Crystal record: Cs3AgAuI (C2/c)

Cs3AgAuI was built from Cs3Au2I (Immm) by rearranging the I and Au atoms into a pattern of space group C2/c, then replacing 50% of the Au by Ag in an ordered pattern.

We optimised the atoms and lattice with plane-wave HSE06 in VASP, keeping the symmetry. We then ran mTASK (VASP) on the result. For comparison we relaxed it with r2SCAN (VASP) and the machine-learned potential SevenNet-l3i5.

Computing times, on virtual CPUs of a shared Intel Xeon server
Method | k-points | One run
HSE06 (VASP) | 2×2×2 | not given
r2SCAN (VASP) | 4×4×3 | not given
mTASK (VASP) | 4×4×3 | not given
r2SCAN+D3(BJ) (GPAW) | 4×4×3 | 46 min on 8 CPUs
PBE0 (VASP) | 2×2×2 | not given
SevenNet-l3i5 | n/a | under 1 s on 1 CPU
One run is the wall time to compute the 12-atom cell from scratch, at fixed geometry with those k-points, plus any analysis of its bands, orbitals and charges, which differs between methods. Semilocal runs correct the energies, forces and stresses of HSE06 (VASP) for a coarse k-mesh, and a single run's time leaves them out.

Spin-orbit coupling is left out of the properties listed below, though the crystal holds I. The formation energy's elemental references include the I2 molecule. mTASK is a more strongly nonlocal form of the meta-GGA TASK, made for the gaps of low-dimensional materials. The HSE06 k-mesh is coarse, which can put its gap about 0.05 eV off.

Property | HSE06 | r2SCAN | SevenNet-l3i5 | mTASK
Band gap (eV) | 2.09 | 1.90 | n/a | 3.85
Formation energy (eV/atom) | −0.625 | −0.674 | −0.621 | n/a
Volume per atom (Å³) | 57.39 | 54.26 | 55.96 | n/a

In HSE06 the gap is direct in this ordered cell; the valence edge is mainly Ag s.

At 0 K, SevenNet-l3i5 finds a vibration that is very soft or unstable.

The crystal is monoclinic (C2/c). Its primitive cell in POSCAR format:
Cs3AgAuI
1.0
-2.7136 -3.8496 -8.2136
2.7397 3.8496 -8.205
5.4456 -7.6937 0.0087
I Au Cs Ag
2 2 6 2
Direct
0.7498 0.2498 0.75
0.5835 0.0835 0.25
0.2511 0.7511 0.25
0.0822 0.5822 0.75
0.0059 0.9851 0.9991
0.4851 0.5059 0.5009
0.1667 0.1667 0.5
0.6667 0.6667 0
0.3275 0.3482 0.0009
0.8482 0.8275 0.4991
0.419 0.919 0.75
0.9143 0.4143 0.25